Relaxed structures: KPt2S3

In KPt2S3, every K atom was replaced by Li or Na. Each began in the structure of KPt2S3, and the atoms and the lattice relaxed within its symmetry.

KPt2S3 (R-3m), relaxed in PBEsol (VASP):
{"group": "R-3m", "cell": {"a": 7.075, "c": 18.951}, "sites": [["K", "6c", 0, 0, 0.3065], ["Pt", "3b", 0, 0, 0.5], ["Pt", "9d", 0, 0.5, 0.5], ["S", "18h", 0.0079, 0.5039, 0.7726]]}
